Relaxed structures: Ni3In2Bi2

Biaxial strain was applied to Ni3In2Bi2 in the (010) plane. Positive strain is tensile. Indices refer to the conventional cell of the ordered crystal (C2/m). The atoms and the rest of the lattice relaxed, so that the only stress is the imposed one.

Ni3In2Bi2 (C2/m), -2.4% biaxial strain in the (010) plane, relaxed in PBEsol (VASP):
{"group": "C2/m", "cell": {"a": 12.254, "b": 4.233, "c": 5.249, "beta": 107.93}, "sites": [["Bi", "4i", 0.161, 0, 0.7867], ["In", "4i", 0.0781, 0.5, 0.2891], ["Ni", "2a", 0, 0, 0], ["Ni", "4i", 0.221, 0, 0.3297]]}

Ni3In2Bi2 (C2/m), -1.2% biaxial strain in the (010) plane, relaxed in PBEsol (VASP):
{"group": "C2/m", "cell": {"a": 12.405, "b": 4.181, "c": 5.314, "beta": 107.93}, "sites": [["Bi", "4i", 0.1602, 0, 0.788], ["In", "4i", 0.0808, 0.5, 0.2867], ["Ni", "2a", 0, 0, 0], ["Ni", "4i", 0.222, 0, 0.3298]]}

Ni3In2Bi2 (C2/m), +1.2% biaxial strain in the (010) plane, relaxed in PBEsol (VASP):
{"group": "C2/m", "cell": {"a": 12.706, "b": 4.085, "c": 5.443, "beta": 107.93}, "sites": [["Bi", "4i", 0.1587, 0, 0.7914], ["In", "4i", 0.0863, 0.5, 0.281], ["Ni", "2a", 0, 0, 0], ["Ni", "4i", 0.2255, 0, 0.3296]]}

Ni3In2Bi2 (C2/m), +2.4% biaxial strain in the (010) plane, relaxed in PBEsol (VASP):
{"group": "C2/m", "cell": {"a": 12.857, "b": 4.034, "c": 5.507, "beta": 107.93}, "sites": [["Bi", "4i", 0.158, 0, 0.7942], ["In", "4i", 0.0885, 0.5, 0.2796], ["Ni", "2a", 0, 0, 0], ["Ni", "4i", 0.2276, 0, 0.3295]]}

Ni3In2Bi2 (C2/m), +2.4% biaxial strain in the (010) plane, other dimensions held, relaxed in PBEsol (VASP):
{"group": "C2/m", "cell": {"a": 12.857, "b": 4.133, "c": 5.507, "beta": 107.93}, "sites": [["Bi", "4i", 0.1587, 0, 0.7916], ["In", "4i", 0.0896, 0.5, 0.2739], ["Ni", "2a", 0, 0, 0], ["Ni", "4i", 0.2268, 0, 0.33]]}
